Mg2VPt5B2 (P4/mbm)

The starting structure is that of Mg2CrIr5B2 (P4/mbm), with Cr replaced by V, and Ir replaced by Pt.

VASP relaxed the atoms and the lattice in PBE, with PBE PAW potentials (B, Mg, V_pv, Pt), a 520 eV cutoff, Gaussian smearing of 0.1 eV and 3×3×10 k-points along the computed cell's own vectors. The spins are collinear and spin–orbit coupling is left out, so no moment has an orbital part. An atom's moment is the part within a sphere round it, so the atoms' moments needn't add up to the cell's.

Computing times, on virtual CPUs of a shared Intel Xeon server
Method | k-points | Work | Runs | Total CPU time
PBE (VASP) | 3×3×10 | 1 cell of 20 atoms, relaxed | 3 | 70 min
A total includes any relaxation, mostly from another method's geometry, and further runs for band edges, spin states, other properties or references, whose cells and meshes can differ.

A machine-learned potential finds that the relaxed structure, once disturbed, distorts and gains about 36 meV per atom or more. The PBE formation energy is against the pure elements, each relaxed by the same method, and has no fitted corrections. In a test on known compounds, such values lay typically 0.05 eV per atom from measured enthalpies, and over 0.18 in one case of ten. It doesn't show whether the crystal is stable against other compounds.

The crystal is tetragonal, P4/mbm (No. 127), with a = 10.021 Å, c = 2.793 Å. These and the sites are of the conventional cell, and the computed one has 20 atoms.

Element | Site | Position | Spin moment in PBE (μB)
B | 4g | 0.1253, 0.3747, 0 | 0.00
Mg | 4g | 0.3089, 0.1911, 0 | 0.00
V | 2a | 0, 0, 0 | 0.00
Pt | 2c | 0, 1/2, 1/2 | 0.00
Pt | 8j | 0.0430, 0.2234, 1/2 | 0.00

Property | Method and value
Net spin moment of the 20-atom cell | PBE gives 0.00 μB
Formation energy | PBE gives −0.469 eV/atom
Volume | PBE gives 14.03 Å³ per atom

In PBE the state given has no atom with a moment of 0.1 μB or more, and no gap or one of under 0.1 eV. Its spins started with sizes of 2.5 μB on V. The crystal was first relaxed from a start with parallel spins, and one other pattern of signs was then tried at that geometry. That ended with much the same moments as the first. An order that wasn't tried may lie lower. The relaxation kept the symmetry of the atoms and their starting spins. Any distortions of under 0.02 Å were then averaged out.